Crystal record: Ga5NAs2Sb2 (Cm)

This crystal was modelled from In5NP2Sb2 (R3m; itself made from InP by substitution) by replacing P by As, then replacing In by Ga.

r2SCAN: meta-GGA DFT (VASP), gave the structure
PBEsol: plane-wave DFT (VASP), relaxed for itself
SevenNet-l3i5: machine-learned potential, relaxed for itself

Computing times, on virtual CPUs of a shared Intel Xeon server
Method | k-points | One run
r2SCAN (VASP) | 10×10×2 | 2.9 min on 8 CPUs
PBEsol (VASP) | 10×10×2 | 4.6 min on 2 CPUs
r2SCAN-L (VASP) | 10×10×2 | 24 min on 4 CPUs
HSE06 (VASP) | 10×10×2 | 90 min on 16 CPUs
SevenNet-l3i5 | n/a | under 1 s on 1 CPU
One run is the wall time to compute the 10-atom cell from scratch, at fixed geometry with those k-points, plus any analysis of its bands, orbitals and charges, which differs between methods. HSE06 (VASP) takes its exact exchange from every second k-point along each axis.

A machine-learned potential finds that this structure, once disturbed, distorts and gains at least 54 meV per atom. The density of states is a broadened average over interpolated bands, and can be 20% or more from the value at the Fermi level itself.

The crystal is monoclinic (Cm). Its primitive cell in fractional coordinates:
a, b, c = 4.143, 4.143, 16.497 Å; α, β, γ = 95.36°, 95.36°, 56.02°
N 0.5853 0.5853 0.9418
As 0.0899 0.0899 0.1281
As 0.2272 0.2272 0.7736
Ga 0.0658 0.0658 0.978
Ga 0.4289 0.4289 0.1762
Ga 0.8015 0.8015 0.4017
Ga 0.1782 0.1782 0.6264
Ga 0.5674 0.5674 0.8249
Sb 0.464 0.464 0.338
Sb 0.8416 0.8416 0.5613

Method | Formation energy (eV/atom) | Volume per atom (Å³) | Bulk modulus (GPa) | Density of states at E_F (states/eV per atom)
r2SCAN | −0.129 | 23.35 | n/a | 0.09
PBEsol | −0.037 | 23.18 | n/a | 0.11
SevenNet-l3i5 | −0.076 | 24.08 | 52 | n/a

It has no band gap in r2SCAN. It has none in HSE06 either.

At 0 K, SevenNet-l3i5 finds it unstable, with imaginary vibration in a supercell of 40 atoms (down to 34i cm⁻¹).